Relaxed structures: Ag3Sn

Films of Ag3Sn with (100) faces were cut to different thicknesses. Each has the bulk's composition, and bare surfaces. The in-plane lattice was held at the bulk's, and all atoms relaxed.

The (100) surface of Ag3Sn (Pmmn), 4.8 Å film, relaxed in PBEsol (VASP):
8
Lattice="5.9235 0 0 0 5.1238 0 0 0 15.383" pbc="T T F"
Sn 2.962 3.475 6.422
Ag 1.47 0.874 6.509
Ag 4.454 0.874 6.509
Ag 0 3.413 6.523
Ag 2.962 1.711 8.86
Ag 1.492 4.249 8.874
Ag 4.431 4.249 8.874
Sn 0 1.649 8.961

The (100) surface of Ag3Sn (Pmmn), 7.1 Å film, relaxed in PBEsol (VASP):
12
Lattice="5.9235 0 0 0 5.1238 0 0 0 17.7659" pbc="T T F"
Sn 2.962 3.4 6.38
Ag 1.493 0.842 6.518
Ag 4.431 0.842 6.518
Ag 0 3.453 6.52
Sn 0 1.682 8.883
Ag 2.962 1.747 8.883
Ag 1.532 4.276 8.883
Ag 4.392 4.276 8.883
Ag 1.493 0.842 11.248
Ag 4.431 0.842 11.248
Ag 0 3.453 11.246
Sn 2.962 3.4 11.386

The (100) surface of Ag3Sn (Pmmn), 9.5 Å film, relaxed in PBEsol (VASP):
16
Lattice="5.9235 0 0 0 5.1238 0 0 0 20.1489" pbc="T T F"
Sn 2.962 3.439 6.426
Ag 1.487 0.862 6.513
Ag 4.436 0.862 6.513
Ag 0 3.473 6.498
Sn 0 1.705 8.833
Ag 2.962 1.707 8.913
Ag 1.515 4.278 8.898
Ag 4.408 4.278 8.898
Ag 0 3.416 11.236
Ag 1.446 0.846 11.251
Ag 4.477 0.846 11.251
Sn 2.962 3.419 11.316
Ag 1.475 4.262 13.636
Ag 4.449 4.262 13.636
Sn 0 1.684 13.722
Ag 2.962 1.65 13.651

The (100) surface of Ag3Sn (Pmmn), 11.9 Å film, relaxed in PBEsol (VASP):
20
Lattice="5.9235 0 0 0 5.1238 0 0 0 22.5319" pbc="T T F"
Sn 2.962 3.429 6.353
Ag 1.484 0.848 6.489
Ag 4.439 0.848 6.489
Ag 0 3.451 6.484
Sn 0 1.699 8.869
Ag 2.962 1.7 8.859
Ag 1.514 4.276 8.867
Ag 4.41 4.276 8.867
Ag 1.485 0.827 11.266
Ag 4.439 0.827 11.266
Sn 2.962 3.383 11.266
Ag 0 3.464 11.266
Sn 0 1.699 13.663
Ag 2.962 1.7 13.673
Ag 1.514 4.276 13.665
Ag 4.41 4.276 13.665
Ag 1.484 0.848 16.043
Ag 4.439 0.848 16.043
Ag 0 3.451 16.048
Sn 2.962 3.429 16.179
